Relaxed structures: BeF2

Films of BeF2 with (0001) faces were cut to different thicknesses. Each has the bulk's composition, and bare surfaces. The in-plane lattice was held at the bulk's, and all atoms relaxed.

The (0001) surface of BeF2 (P3121), 10.4 Å film, relaxed in r2SCAN (VASP):
18
Lattice="4.6669 0 0 -2.3334 4.0416 0 0 0 22.881" pbc="T T F"
F 1.135 1.249 6.692
Be 1.809 0.269 7.432
F -1.045 2.947 7.787
F 3.092 0.529 8.22
Be -0.998 1.823 8.837
F 0.416 1.559 9.427
F 2.756 2.261 10.036
Be 1.324 2.076 10.586
F 0.773 3.412 11.137
F 1.325 1.037 11.744
Be -0.127 3.933 12.295
F -1.002 2.786 12.845
F 3.108 0.419 13.454
Be 3.587 1.776 14.044
F 0.329 1.628 14.661
F 2.637 2.378 15.094
Be 1.196 2.609 15.449
F 0.684 3.683 16.19

The (0001) surface of BeF2 (P3121), 10.4 Å film, relaxed in PBEsol (Quantum ESPRESSO):
18
Lattice="4.7779 0 0 -2.389 4.1378 0 0 0 22.881" pbc="T T F"
F 1.154 1.229 6.671
Be 1.876 0.268 7.413
F -1.007 3.027 7.785
F 3.168 0.586 8.17
Be -1.054 1.882 8.822
F 0.339 1.605 9.468
F 2.734 2.309 9.963
Be 1.325 2.096 10.576
F 0.805 3.427 11.184
F 1.408 1.016 11.697
Be -0.088 4.038 12.305
F -0.978 2.924 12.918
F 3.219 0.509 13.413
Be 3.675 1.854 14.059
F 0.298 1.687 14.712
F 2.661 2.386 15.096
Be 1.219 2.647 15.468
F 0.748 3.752 16.21

The (0001) surface of BeF2 (P3121), 12.2 Å film, relaxed in r2SCAN (VASP):
21
Lattice="4.6669 0 0 -2.3334 4.0416 0 0 0 24.6191" pbc="T T F"
F 1.138 1.357 6.695
Be 1.811 0.377 7.438
F -1.045 3.057 7.794
F 3.093 0.637 8.228
Be -0.996 1.933 8.843
F 0.42 1.671 9.428
F 2.76 2.368 10.046
Be 1.328 2.179 10.592
F 0.774 3.509 11.155
F 1.326 1.131 11.739
Be 2.213 0 12.31
F -1.007 2.911 12.88
F 3.108 0.533 13.464
Be -1.006 1.862 14.027
F 0.426 1.673 14.573
F 2.754 2.371 15.191
Be 1.337 2.109 15.776
F 0.76 3.404 16.391
F 1.288 0.985 16.825
Be -0.523 3.664 17.181
F -1.195 2.685 17.924

The (0001) surface of BeF2 (P3121), 12.2 Å film, relaxed in PBEsol (Quantum ESPRESSO):
21
Lattice="4.7779 0 0 -2.389 4.1378 0 0 0 24.6191" pbc="T T F"
F 1.17 1.32 6.651
Be 1.889 0.359 7.396
F -0.999 3.118 7.767
F 3.176 0.679 8.162
Be -1.049 1.979 8.809
F 0.343 1.711 9.457
F 2.738 2.409 9.948
Be 1.332 2.188 10.568
F 0.82 3.509 11.201
F 1.417 1.094 11.671
Be 2.314 0 12.31
F -0.972 3.044 12.948
F 3.209 0.629 13.418
Be -1.057 1.95 14.052
F 0.349 1.729 14.671
F 2.732 2.427 15.162
Be 1.34 2.158 15.81
F 0.787 3.459 16.457
F 1.39 1.019 16.852
Be -0.5 3.779 17.223
F -1.219 2.818 17.968
